Relaxed structures: Mg5Rh2Pt

In Mg5Rh2Pt, one Pt atom in 4 was replaced by Co or Ni. All runs used one cell of 32 atoms, in which the atoms and the lattice relaxed.

Mg5Rh2Pt (Pbam), relaxed in r2SCAN (our DFT code):
{"group": "Pbam", "cell": {"a": 5.503, "b": 10.777, "c": 4.371}, "sites": [["Mg", "2a", 0, 0, 0], ["Mg", "4g", 0.1154, 0.265, 0], ["Mg", "4h", 0.1732, 0.6081, 0.5], ["Pt", "2c", 0, 0.5, 0], ["Rh", "4h", 0.1647, 0.8633, 0.5]]}

Mg5Rh2Pt (Pbam), relaxed in PBEsol (our DFT code):
{"group": "Pbam", "cell": {"a": 5.492, "b": 10.784, "c": 4.343}, "sites": [["Mg", "2a", 0, 0, 0], ["Mg", "4g", 0.1084, 0.2642, 0], ["Mg", "4h", 0.1761, 0.6085, 0.5], ["Pt", "2c", 0, 0.5, 0], ["Rh", "4h", 0.1692, 0.8639, 0.5]]}

Mg5Rh2Pt (Pbam), relaxed in optPBE-vdW (VASP):
{"group": "Pbam", "cell": {"a": 5.562, "b": 10.902, "c": 4.391}, "sites": [["Mg", "2a", 0, 0, 0], ["Mg", "4g", 0.1123, 0.2648, 0], ["Mg", "4h", 0.174, 0.6077, 0.5], ["Pt", "2c", 0, 0.5, 0], ["Rh", "4h", 0.1619, 0.8614, 0.5]]}

Mg5Rh2Pt (Pbam), relaxed in r2SCAN+rVV10 (our DFT code):
{"group": "Pbam", "cell": {"a": 5.485, "b": 10.742, "c": 4.357}, "sites": [["Mg", "2a", 0, 0, 0], ["Mg", "4g", 0.1147, 0.2645, 0], ["Mg", "4h", 0.1734, 0.6083, 0.5], ["Pt", "2c", 0, 0.5, 0], ["Rh", "4h", 0.1653, 0.8636, 0.5]]}

Mg5Rh2Pt (Pbam), relaxed in HSE06 (our DFT code):
{"group": "Pbam", "cell": {"a": 5.495, "b": 10.791, "c": 4.369}, "sites": [["Mg", "2a", 0, 0, 0], ["Mg", "4g", 0.1145, 0.2655, 0], ["Mg", "4h", 0.1747, 0.6082, 0.5], ["Pt", "2c", 0, 0.5, 0], ["Rh", "4h", 0.1677, 0.8637, 0.5]]}

Co substituting for Pt in Mg5Rh2Pt (Pbam), 1 in 4, relaxed in r2SCAN (our DFT code):
{"group": "C2/m", "cell": {"a": 10.981, "b": 8.725, "c": 10.728, "beta": 90.92}, "sites": [["Co", "2c", 0, 0, 0.5], ["Mg", "2a", 0, 0, 0], ["Mg", "2b", 0, 0.5, 0], ["Mg", "4i", 0.0572, 0, 0.2712], ["Mg", "4i", 0.0578, 0.5, 0.2656], ["Mg", "4i", 0.1906, 0, 0.7643], ["Mg", "4i", 0.1928, 0.5, 0.7619], ["Mg", "4i", 0.2474, 0, 0.5004], ["Mg", "8j", 0.0858, 0.2463, 0.6063], ["Mg", "8j", 0.1641, 0.2492, 0.1088], ["Pt", "2d", 0, 0.5, 0.5], ["Pt", "4i", 0.2493, 0.5, 0.9997], ["Rh", "8j", 0.0812, 0.2513, 0.8625], ["Rh", "8j", 0.1661, 0.2488, 0.3653]]}

Co substituting for Pt in Mg5Rh2Pt (Pbam), 1 in 4, relaxed in PBEsol (our DFT code):
{"group": "C2/m", "cell": {"a": 10.962, "b": 8.665, "c": 10.738, "beta": 90.76}, "sites": [["Co", "2c", 0, 0, 0.5], ["Mg", "2a", 0, 0, 0], ["Mg", "2b", 0, 0.5, 0], ["Mg", "4i", 0.0542, 0, 0.2707], ["Mg", "4i", 0.0544, 0.5, 0.2647], ["Mg", "4i", 0.1943, 0, 0.7635], ["Mg", "4i", 0.1959, 0.5, 0.7615], ["Mg", "4i", 0.2471, 0, 0.4999], ["Mg", "8j", 0.0867, 0.2461, 0.6064], ["Mg", "8j", 0.1624, 0.2492, 0.1092], ["Pt", "2d", 0, 0.5, 0.5], ["Pt", "4i", 0.2493, 0.5, 0.9998], ["Rh", "8j", 0.0839, 0.251, 0.8632], ["Rh", "8j", 0.1651, 0.2497, 0.3651]]}

Co substituting for Pt in Mg5Rh2Pt (Pbam), 1 in 4, relaxed in optPBE-vdW (VASP):
{"group": "C2/m", "cell": {"a": 11.099, "b": 8.761, "c": 10.853, "beta": 90.35}, "sites": [["Co", "2c", 0, 0, 0.5], ["Mg", "2a", 0, 0, 0], ["Mg", "2b", 0, 0.5, 0], ["Mg", "4i", 0.0557, 0, 0.2711], ["Mg", "4i", 0.0563, 0.5, 0.2652], ["Mg", "4i", 0.1924, 0, 0.7642], ["Mg", "4i", 0.1943, 0.5, 0.7623], ["Mg", "4i", 0.2474, 0, 0.5002], ["Mg", "8j", 0.0858, 0.246, 0.6057], ["Mg", "8j", 0.1631, 0.2492, 0.1086], ["Pt", "2d", 0, 0.5, 0.5], ["Pt", "4i", 0.2493, 0.5, 0.9999], ["Rh", "8j", 0.081, 0.2511, 0.8614], ["Rh", "8j", 0.1682, 0.2486, 0.3629]]}

Co substituting for Pt in Mg5Rh2Pt (Pbam), 1 in 4, relaxed in r2SCAN+rVV10 (our DFT code):
{"group": "C2/m", "cell": {"a": 10.945, "b": 8.699, "c": 10.694, "beta": 90.97}, "sites": [["Co", "2c", 0, 0, 0.5], ["Mg", "2a", 0, 0, 0], ["Mg", "2b", 0, 0.5, 0], ["Mg", "4i", 0.0569, 0, 0.2707], ["Mg", "4i", 0.0575, 0.5, 0.2651], ["Mg", "4i", 0.191, 0, 0.7639], ["Mg", "4i", 0.193, 0.5, 0.7614], ["Mg", "4i", 0.2473, 0, 0.5003], ["Mg", "8j", 0.0859, 0.2463, 0.6064], ["Mg", "8j", 0.164, 0.2492, 0.109], ["Pt", "2d", 0, 0.5, 0.5], ["Pt", "4i", 0.2493, 0.5, 0.9997], ["Rh", "8j", 0.0814, 0.2512, 0.8626], ["Rh", "8j", 0.1659, 0.249, 0.3655]]}

Co substituting for Pt in Mg5Rh2Pt (Pbam), 1 in 4, relaxed in HSE06 (our DFT code):
{"group": "C2/m", "cell": {"a": 10.964, "b": 8.737, "c": 10.723, "beta": 92.43}, "sites": [["Co", "2c", 0, 0, 0.5], ["Mg", "2a", 0, 0, 0], ["Mg", "2b", 0, 0.5, 0], ["Mg", "4i", 0.0578, 0, 0.2731], ["Mg", "4i", 0.0583, 0.5, 0.2667], ["Mg", "4i", 0.1898, 0, 0.765], ["Mg", "4i", 0.1921, 0.5, 0.7611], ["Mg", "4i", 0.2468, 0, 0.5004], ["Mg", "8j", 0.0872, 0.246, 0.6065], ["Mg", "8j", 0.1647, 0.2491, 0.1088], ["Pt", "2d", 0, 0.5, 0.5], ["Pt", "4i", 0.249, 0.5, 0.9992], ["Rh", "8j", 0.0794, 0.2515, 0.8597], ["Rh", "8j", 0.163, 0.2491, 0.3688]]}

Ni substituting for Pt in Mg5Rh2Pt (Pbam), 1 in 4, relaxed in r2SCAN (our DFT code):
{"group": "C2/m", "cell": {"a": 10.991, "b": 8.721, "c": 10.748, "beta": 91.81}, "sites": [["Mg", "2a", 0, 0, 0], ["Mg", "2b", 0, 0.5, 0], ["Mg", "4i", 0.0567, 0, 0.2702], ["Mg", "4i", 0.0571, 0.5, 0.2659], ["Mg", "4i", 0.1921, 0, 0.7647], ["Mg", "4i", 0.193, 0.5, 0.762], ["Mg", "4i", 0.2486, 0, 0.5004], ["Mg", "8j", 0.0871, 0.247, 0.6067], ["Mg", "8j", 0.1644, 0.2494, 0.1084], ["Ni", "2c", 0, 0, 0.5], ["Pt", "2d", 0, 0.5, 0.5], ["Pt", "4i", 0.2492, 0.5, 0.9995], ["Rh", "8j", 0.0796, 0.2507, 0.8602], ["Rh", "8j", 0.1645, 0.2491, 0.367]]}

Ni substituting for Pt in Mg5Rh2Pt (Pbam), 1 in 4, relaxed in PBEsol (our DFT code):
{"group": "C2/m", "cell": {"a": 10.971, "b": 8.663, "c": 10.757, "beta": 91.91}, "sites": [["Mg", "2a", 0, 0, 0], ["Mg", "2b", 0, 0.5, 0], ["Mg", "4i", 0.0535, 0, 0.2697], ["Mg", "4i", 0.0537, 0.5, 0.2651], ["Mg", "4i", 0.1957, 0, 0.7638], ["Mg", "4i", 0.1963, 0.5, 0.7613], ["Mg", "4i", 0.2484, 0, 0.5001], ["Mg", "8j", 0.0882, 0.2468, 0.607], ["Mg", "8j", 0.1628, 0.2494, 0.1088], ["Ni", "2c", 0, 0, 0.5], ["Pt", "2d", 0, 0.5, 0.5], ["Pt", "4i", 0.2492, 0.5, 0.9995], ["Rh", "8j", 0.0822, 0.2505, 0.8608], ["Rh", "8j", 0.1631, 0.2498, 0.367]]}

Ni substituting for Pt in Mg5Rh2Pt (Pbam), 1 in 4, relaxed in optPBE-vdW (VASP):
{"group": "C2/m", "cell": {"a": 11.11, "b": 8.757, "c": 10.874, "beta": 91.23}, "sites": [["Mg", "2a", 0, 0, 0], ["Mg", "2b", 0, 0.5, 0], ["Mg", "4i", 0.0551, 0, 0.2701], ["Mg", "4i", 0.0555, 0.5, 0.2656], ["Mg", "4i", 0.1939, 0, 0.7646], ["Mg", "4i", 0.1947, 0.5, 0.7623], ["Mg", "4i", 0.2487, 0, 0.5002], ["Mg", "8j", 0.087, 0.2468, 0.6061], ["Mg", "8j", 0.1634, 0.2494, 0.1081], ["Ni", "2c", 0, 0, 0.5], ["Pt", "2d", 0, 0.5, 0.5], ["Pt", "4i", 0.2493, 0.5, 0.9997], ["Rh", "8j", 0.0795, 0.2506, 0.8591], ["Rh", "8j", 0.1668, 0.249, 0.3643]]}

Ni substituting for Pt in Mg5Rh2Pt (Pbam), 1 in 4, relaxed in r2SCAN+rVV10 (our DFT code):
{"group": "C2/m", "cell": {"a": 10.956, "b": 8.693, "c": 10.715, "beta": 91.93}, "sites": [["Mg", "2a", 0, 0, 0], ["Mg", "2b", 0, 0.5, 0], ["Mg", "4i", 0.0563, 0, 0.2698], ["Mg", "4i", 0.0567, 0.5, 0.2655], ["Mg", "4i", 0.1925, 0, 0.7641], ["Mg", "4i", 0.1933, 0.5, 0.7614], ["Mg", "4i", 0.2485, 0, 0.5004], ["Mg", "8j", 0.0873, 0.2469, 0.6069], ["Mg", "8j", 0.1643, 0.2494, 0.1086], ["Ni", "2c", 0, 0, 0.5], ["Pt", "2d", 0, 0.5, 0.5], ["Pt", "4i", 0.2492, 0.5, 0.9995], ["Rh", "8j", 0.0799, 0.2506, 0.8603], ["Rh", "8j", 0.1641, 0.2492, 0.3672]]}

Ni substituting for Pt in Mg5Rh2Pt (Pbam), 1 in 4, relaxed in HSE06 (our DFT code):
{"group": "C2/m", "cell": {"a": 10.992, "b": 8.71, "c": 10.77, "beta": 93.25}, "sites": [["Mg", "2a", 0, 0, 0], ["Mg", "2b", 0, 0.5, 0], ["Mg", "4i", 0.0567, 0, 0.2713], ["Mg", "4i", 0.0568, 0.5, 0.2668], ["Mg", "4i", 0.1925, 0, 0.7653], ["Mg", "4i", 0.1932, 0.5, 0.7618], ["Mg", "4i", 0.2486, 0, 0.5002], ["Mg", "8j", 0.0888, 0.2469, 0.607], ["Mg", "8j", 0.1642, 0.2494, 0.1082], ["Ni", "2c", 0, 0, 0.5], ["Pt", "2d", 0, 0.5, 0.5], ["Pt", "4i", 0.2491, 0.5, 0.9991], ["Rh", "8j", 0.0785, 0.2505, 0.8569], ["Rh", "8j", 0.1617, 0.2497, 0.3702]]}
